Computed properties of Au2CdSnTe4 (I-42m)

This crystal was built from Cu2CdSiTe4 (I-42m) by replacing Cu by Au, then replacing Si by Sn.

Method
The geometry is from r2SCAN (our DFT code, 500 eV cutoff) under symmetry constraints. Values from the hybrid HSE06 (our DFT code) and PBEsol (our DFT code) follow a separate relaxation.

Computing times, on virtual CPUs of a shared AMD EPYC server
Method | k-points | One run
r2SCAN (our DFT code) | 8×8×8 | 3 min on 1 CPU
PBEsol (our DFT code) | 8×8×8 | 2 min on 1 CPU
LAK (VASP) | 8×8×8 | not given
OFR2 (VASP) | 8×8×8 | not given
HSE12s (our DFT code) | 8×8×8 | 84 s on 16 CPUs
HSE06 (our DFT code) | 8×8×8 | 94 s on 16 CPUs
One run is the wall time to compute the 8-atom cell from scratch, at fixed geometry with those k-points, plus any analysis of its bands, orbitals and charges, which differs between methods.

HSE06 tends to make a metal's bands too wide and its moments too large, so a GGA is often nearer to measurement. The density of states is a broadened average over interpolated bands, and can be 20% or more from the value at the Fermi level itself.

Properties
Property | Method and value
Formation energy (eV/atom) | r2SCAN gives −0.200, HSE06 gives −0.250, PBEsol gives −0.114
Volume per atom (Å³) | r2SCAN gives 33.28, HSE06 gives 33.23, PBEsol gives 32.48
Bulk modulus (GPa) | PBEsol gives 50
Density of states at E_F (states/eV per atom) | r2SCAN gives 0.06, HSE06 gives 0.02, PBEsol gives 0.14
Shear modulus (GPa) | PBEsol gives 14
Debye temperature from elasticity (K) | PBEsol gives 146

It has no band gap in r2SCAN. It has none in HSE12s or HSE06 either. Local-orbital PBEsol in the program SIESTA disagrees on the formation energy, giving 0.058 eV/atom.

Stability
At 0 K, r2SCAN finds a vibration that is very soft or unstable, though PBEsol finds no imaginary vibration at the zone centre.

Structure
The crystal is tetragonal (I-42m). Its primitive cell in POSCAR format:
Au2CdSnTe4
1.0
-3.2267 3.2267 6.3926
3.2267 -3.2267 6.3926
3.2267 3.2267 -6.3926
Sn Au Cd Te
1 2 1 4
Direct
0.5 0.5 0
0.25 0.75 0.5
0.75 0.25 0.5
0 0 0
0.1205 0.6145 0
0.3855 0.3855 0.5059
0.6145 0.1205 0
0.8795 0.8795 0.4941